Relaxed structures: TaNbP2

Biaxial strain was applied to TaNbP2 in the (001) plane. Positive strain is tensile. Indices refer to the conventional cell of the ordered crystal (Pc). On the tetragonal axes of the simpler crystal in which Ta and Nb aren't told apart, (001) is of the type {001}. The atoms and the rest of the lattice relaxed, so that the only stress is the imposed one.

TaNbP2 (Pc), -2% biaxial strain in the (001) plane, relaxed in PBEsol:
{"group": "Pc", "cell": {"a": 4.594, "b": 4.594, "c": 6.192, "beta": 111.77}, "sites": [["Nb", "2a", 0.0019, 0.1251, 0.0023], ["P", "2a", 0.4173, 0.1249, 0.833], ["P", "2a", 0.9157, 0.375, 0.333], ["Ta", "2a", 0.4998, 0.3752, 0.5012]]}

TaNbP2 (Pc), -1% biaxial strain in the (001) plane, relaxed in PBEsol:
{"group": "Pc", "cell": {"a": 4.641, "b": 4.641, "c": 6.152, "beta": 112.16}, "sites": [["Nb", "2a", 0.0015, 0.1251, 0.0014], ["P", "2a", 0.4178, 0.1249, 0.834], ["P", "2a", 0.9162, 0.375, 0.334], ["Ta", "2a", 0.4992, 0.3752, 0.5001]]}

TaNbP2 (Pc), +1% biaxial strain in the (001) plane, relaxed in PBEsol:
{"group": "Pc", "cell": {"a": 4.735, "b": 4.735, "c": 6.068, "beta": 112.96}, "sites": [["Nb", "2a", 0.0008, 0.1252, 0.9999], ["P", "2a", 0.4188, 0.1249, 0.8357], ["P", "2a", 0.917, 0.375, 0.3357], ["Ta", "2a", 0.4982, 0.3753, 0.4981]]}

TaNbP2 (Pc), +2% biaxial strain in the (001) plane, relaxed in PBEsol:
{"group": "Pc", "cell": {"a": 4.781, "b": 4.782, "c": 6.034, "beta": 113.34}, "sites": [["Nb", "2a", 0.0005, 0.1252, 0.9992], ["P", "2a", 0.4192, 0.125, 0.8364], ["P", "2a", 0.9173, 0.3751, 0.3365], ["Ta", "2a", 0.4978, 0.3754, 0.4974]]}

TaNbP2 (Pc), +2% biaxial strain in the (001) plane, other dimensions held, relaxed in PBEsol:
{"group": "Pc", "cell": {"a": 4.781, "b": 4.782, "c": 6.129, "beta": 112.96}, "sites": [["Nb", "2a", 0.001, 0.1252, 0.0002], ["P", "2a", 0.4188, 0.125, 0.8355], ["P", "2a", 0.9167, 0.3751, 0.3356], ["Ta", "2a", 0.4982, 0.3753, 0.4982]]}
